Crystal record: Ti3Rh6SnPb2 (Immm)

Ti3Rh6SnPb2 was modelled from TiRh2Sn (I4/mmm) by replacing 66.7% of the Sn by Ge in an ordered pattern, then replacing Ge by Pb.

How was it computed?
Our DFT code relaxed the cell in r2SCAN, with our DFT code's soft PAW datasets, plane waves to 500 eV, Gaussian smearing of 0.1 eV. A copy was also relaxed with the hybrid HSE06 (our DFT code) and PBEsol (our DFT code).

Computing times, on virtual CPUs of a shared AMD EPYC server
Method | k-points | One run
r2SCAN (our DFT code) | 8×8×8 | 70 s on 2 CPUs
r2SCAN (VASP) | 8×8×8 | not given
PBEsol (our DFT code) | 8×8×8 | 1.7 min on 1 CPU
r2SCAN+SOC (our DFT code) | 8×8×8 | 3.5 min on 6 CPUs
HSE06 (our DFT code) | 8×8×8 | 95 s on 16 CPUs
One run is the wall time to compute the 12-atom cell from scratch, at fixed geometry with those k-points, plus any analysis of its bands, orbitals and charges, which differs between methods.

HSE06 tends to make a metal's bands too wide and its moments too large, so a GGA is often nearer to measurement. The density of states is a broadened average over interpolated bands, and can be 20% or more from the value at the Fermi level itself.

Where are the atoms?
The crystal is orthorhombic (Immm). Its primitive cell in POSCAR format:
Ti3Rh6SnPb2
1.0
0 -4.1436 0
0 0 7.42
-6.2214 -2.0718 3.71
Ti Rh Pb Sn
3 6 2 1
Direct
0.0002 0.0002 0.9997
0.3332 0.3332 0.3337
0.6667 0.6667 0.6667
0.5018 0.246 0.9963
0.8315 0.5756 0.337
0.1667 0.928 0.6667
0.1667 0.4053 0.6667
0.5018 0.7577 0.9963
0.8315 0.0874 0.337
0.0021 0.5021 0.9957
0.3312 0.8312 0.3376
0.6667 0.1667 0.6667

What does the calculation predict?
Property | Method and value
Formation energy (eV/atom) | r2SCAN gives −0.598, HSE06 gives −0.778, PBEsol gives −0.554
Volume per atom (Å³) | r2SCAN gives 15.94, HSE06 gives 15.73, PBEsol gives 15.66
Bulk modulus (GPa) | PBEsol gives 195
Density of states within 0.4 eV of E_F (states/eV per atom) | r2SCAN gives 0.55, HSE06 gives 0.27, PBEsol gives 0.59

It has no band gap in r2SCAN, and the states at the Fermi level are mainly Rh d and Ti d. It has none in HSE06 either.

What is known of its stability?
At 0 K, PBEsol finds no imaginary vibration at the zone centre.